Relaxed structures: WAlN2

Films of WAlN2 with (11-20) faces were cut to different thicknesses. Each has the bulk's composition, and bare surfaces. Indices refer to the conventional cell of the ordered crystal (P3m1). The in-plane lattice was held at the bulk's, and all atoms relaxed.

WAlN2 (P3m1), relaxed in r2SCAN:
{"group": "P3m1", "cell": {"a": 3.017, "c": 11.282}, "sites": [["Al", "1b", "1/3", "2/3", 0.1754], ["Al", "1c", "2/3", "1/3", 0.9513], ["N", "1b", "1/3", "2/3", 0.0065], ["N", "1b", "1/3", "2/3", 0.5124], ["N", "1c", "2/3", "1/3", 0.2278], ["N", "1c", "2/3", "1/3", 0.783], ["W", "1b", "1/3", "2/3", 0.682], ["W", "1c", "2/3", "1/3", 0.4117]]}

WAlN2 (P3m1), relaxed in PBEsol:
{"group": "P3m1", "cell": {"a": 3.011, "c": 11.274}, "sites": [["Al", "1b", "1/3", "2/3", 0.1757], ["Al", "1c", "2/3", "1/3", 0.9503], ["N", "1b", "1/3", "2/3", 0.0071], ["N", "1b", "1/3", "2/3", 0.5105], ["N", "1c", "2/3", "1/3", 0.2304], ["N", "1c", "2/3", "1/3", 0.7821], ["W", "1b", "1/3", "2/3", 0.6809], ["W", "1c", "2/3", "1/3", 0.4131]]}

WAlN2 (P3m1), relaxed in r2SCAN+D3(BJ):
{"group": "P3m1", "cell": {"a": 3.007, "c": 11.258}, "sites": [["Al", "1b", "1/3", "2/3", 0.1752], ["Al", "1c", "2/3", "1/3", 0.9513], ["N", "1b", "1/3", "2/3", 0.0067], ["N", "1b", "1/3", "2/3", 0.5123], ["N", "1c", "2/3", "1/3", 0.2277], ["N", "1c", "2/3", "1/3", 0.7834], ["W", "1b", "1/3", "2/3", 0.6821], ["W", "1c", "2/3", "1/3", 0.4113]]}

The (11-20) surface of WAlN2 (P3m1), 4.5 Å film, relaxed in r2SCAN:
24
Lattice="11.2817 0 0 0 5.2259 0 0 0 16.012" pbc="T T F"
N 5.6 0.968 6.208
N 2.511 4.386 6.403
N 8.493 4.356 6.437
N 11.162 0.895 6.468
Al 9.39 0.698 6.616
Al 0.709 4.533 6.609
W 3.742 0.689 6.786
W 6.574 4.471 6.8
W 6.49 1.461 8.006
N 8.61 1.712 8.006
Al 0.558 1.783 8.006
N 2.491 1.843 8.006
N 5.439 3.218 8.006
Al 9.174 3.487 8.006
N 11.179 3.532 8.006
W 3.538 3.681 8.006
W 3.742 0.689 9.226
W 6.574 4.471 9.212
Al 9.39 0.698 9.396
Al 0.709 4.533 9.403
N 11.162 0.895 9.544
N 2.511 4.386 9.609
N 8.493 4.356 9.575
N 5.6 0.968 9.804

The (11-20) surface of WAlN2 (P3m1), 4.5 Å film, relaxed in PBEsol:
24
Lattice="11.2752 0 0 0 5.2157 0 0 0 16.012" pbc="T T F"
N 5.618 0.974 6.211
N 8.456 4.344 6.429
N 2.532 4.38 6.423
N 11.152 0.898 6.451
Al 9.375 0.695 6.61
Al 0.716 4.521 6.61
W 3.758 0.697 6.795
W 6.549 4.469 6.79
W 6.5 1.461 8.006
N 8.577 1.716 8.006
Al 0.549 1.769 8.006
N 2.479 1.826 8.006
N 5.467 3.206 8.006
Al 9.165 3.491 8.006
N 11.156 3.524 8.006
W 3.552 3.64 8.006
W 3.758 0.697 9.217
W 6.549 4.469 9.222
Al 9.375 0.695 9.402
Al 0.716 4.521 9.402
N 11.152 0.898 9.561
N 8.456 4.344 9.583
N 2.532 4.38 9.589
N 5.618 0.974 9.801

The (11-20) surface of WAlN2 (P3m1), 6.0 Å film, relaxed in r2SCAN:
32
Lattice="11.2817 0 0 0 5.2259 0 0 0 17.5179" pbc="T T F"
N 5.576 0.829 6.403
N 11.177 0.908 6.391
N 8.513 4.391 6.419
N 2.538 4.438 6.484
Al 9.432 0.712 6.57
Al 0.749 4.587 6.669
W 6.659 4.497 6.837
W 3.711 0.7 6.92
N 8.739 1.712 7.925
Al 0.453 1.821 7.909
N 5.498 3.302 7.913
Al 9.218 3.494 7.934
N 11.137 3.586 7.947
N 2.313 1.748 7.992
W 3.536 3.451 8.037
W 6.645 1.631 8.093
W 6.645 4.244 9.425
W 3.536 0.838 9.481
N 2.313 4.361 9.526
N 5.498 0.689 9.605
Al 9.218 0.881 9.584
N 11.137 0.973 9.571
N 8.739 4.325 9.593
Al 0.453 4.434 9.609
W 3.711 3.313 10.597
W 6.659 1.884 10.681
Al 0.749 1.974 10.849
Al 9.432 3.325 10.948
N 2.538 1.825 11.034
N 8.513 1.778 11.099
N 5.576 3.442 11.115
N 11.177 3.521 11.127

The (11-20) surface of WAlN2 (P3m1), 6.0 Å film, relaxed in PBEsol:
32
Lattice="11.2752 0 0 0 5.2157 0 0 0 17.5179" pbc="T T F"
N 5.588 0.844 6.397
N 11.175 0.92 6.375
N 8.485 4.374 6.406
N 2.56 4.434 6.488
Al 9.423 0.702 6.566
Al 0.76 4.586 6.672
W 6.634 4.477 6.832
W 3.729 0.707 6.922
N 8.71 1.702 7.921
Al 0.455 1.818 7.912
N 5.497 3.289 7.931
Al 9.197 3.488 7.932
N 11.122 3.585 7.946
N 2.328 1.739 8
W 3.544 3.442 8.032
W 6.634 1.619 8.089
W 6.634 4.227 9.429
W 3.544 0.834 9.486
N 2.328 4.346 9.518
N 5.497 0.681 9.587
Al 9.197 0.88 9.586
N 11.122 0.977 9.572
N 8.71 4.31 9.597
Al 0.455 4.426 9.606
W 3.729 3.315 10.596
W 6.634 1.869 10.686
Al 0.76 1.978 10.846
N 2.56 1.827 11.03
Al 9.423 3.31 10.952
N 8.485 1.766 11.112
N 5.588 3.452 11.121
N 11.175 3.528 11.143

The (11-20) surface of WAlN2 (P3m1), 7.5 Å film, relaxed in r2SCAN:
40
Lattice="11.2817 0 0 0 5.2259 0 0 0 19.0239" pbc="T T F"
N 5.538 0.828 6.346
N 11.202 0.873 6.372
N 2.555 4.368 6.449
N 8.474 4.409 6.412
Al 9.442 0.71 6.552
Al 0.756 4.537 6.597
W 3.697 0.632 6.869
W 6.632 4.493 6.853
N 8.732 1.721 7.882
Al 0.528 1.787 7.895
N 2.434 1.809 7.923
Al 9.229 3.483 7.901
N 11.168 3.536 7.878
W 6.611 1.653 8.033
N 5.487 3.353 8.085
W 3.521 3.565 8.121
W 3.537 0.862 9.512
N 5.553 0.913 9.512
Al 9.247 0.914 9.512
N 11.185 0.976 9.512
N 2.273 4.342 9.512
W 6.706 4.284 9.512
N 8.847 4.32 9.512
Al 0.378 4.394 9.512
N 5.487 3.353 10.939
W 3.521 3.565 10.903
W 6.611 1.653 10.991
N 8.732 1.721 11.142
Al 0.528 1.787 11.129
N 2.434 1.809 11.101
Al 9.229 3.483 11.123
N 11.168 3.536 11.146
W 3.697 0.632 12.155
W 6.632 4.493 12.171
Al 0.756 4.537 12.427
Al 9.442 0.71 12.472
N 2.555 4.368 12.574
N 8.474 4.409 12.612
N 5.538 0.828 12.677
N 11.202 0.873 12.651

The (11-20) surface of WAlN2 (P3m1), 7.5 Å film, relaxed in PBEsol:
40
Lattice="11.2752 0 0 0 5.2157 0 0 0 19.0239" pbc="T T F"
N 5.552 0.855 6.336
N 11.193 0.875 6.359
N 8.437 4.393 6.399
Al 9.425 0.702 6.546
N 2.582 4.364 6.464
Al 0.77 4.53 6.599
W 6.592 4.486 6.843
W 3.712 0.656 6.873
N 8.696 1.724 7.877
Al 0.524 1.774 7.899
N 2.431 1.79 7.946
Al 9.218 3.487 7.898
N 11.159 3.528 7.88
W 6.601 1.627 8.019
N 5.512 3.337 8.088
W 3.546 3.533 8.101
W 3.555 0.857 9.512
N 5.553 0.936 9.512
Al 9.225 0.915 9.512
N 11.165 0.967 9.512
N 2.314 4.321 9.512
W 6.675 4.303 9.512
N 8.801 4.313 9.512
Al 0.407 4.38 9.512
N 5.512 3.337 10.936
W 3.546 3.533 10.923
W 6.601 1.627 11.005
N 8.696 1.724 11.147
Al 0.524 1.774 11.125
N 2.431 1.79 11.078
Al 9.218 3.487 11.126
N 11.159 3.528 11.144
W 3.712 0.656 12.151
W 6.592 4.486 12.181
Al 0.77 4.53 12.425
Al 9.425 0.702 12.478
N 2.582 4.364 12.56
N 8.437 4.393 12.625
N 5.552 0.855 12.688
N 11.193 0.875 12.665

The (11-20) surface of WAlN2 (P3m1), 7.5 Å film, relaxed in r2SCAN+D3(BJ):
40
Lattice="11.2574 0 0 0 5.208 0 0 0 19.0239" pbc="T T F"
N 5.53 0.831 6.346
N 11.18 0.875 6.37
N 2.552 4.349 6.446
N 8.458 4.389 6.407
Al 9.422 0.708 6.549
Al 0.755 4.521 6.596
W 3.689 0.636 6.868
W 6.617 4.473 6.851
N 8.714 1.713 7.882
Al 0.523 1.781 7.898
N 2.424 1.801 7.927
Al 9.209 3.472 7.901
N 11.142 3.527 7.879
W 6.6 1.643 8.033
N 5.476 3.339 8.087
W 3.513 3.554 8.12
W 3.528 0.86 9.512
N 5.54 0.909 9.512
Al 9.225 0.912 9.512
N 11.157 0.976 9.512
N 2.265 4.326 9.512
W 6.693 4.268 9.512
N 8.83 4.303 9.512
Al 0.374 4.379 9.512
N 5.476 3.339 10.937
W 3.513 3.554 10.904
W 6.6 1.643 10.991
N 8.714 1.713 11.142
Al 0.523 1.781 11.126
N 2.424 1.801 11.097
Al 9.209 3.472 11.122
N 11.142 3.527 11.145
W 3.689 0.636 12.156
W 6.617 4.473 12.173
Al 0.755 4.521 12.428
Al 9.422 0.708 12.475
N 2.552 4.349 12.578
N 8.458 4.389 12.617
N 5.53 0.831 12.678
N 11.18 0.875 12.654
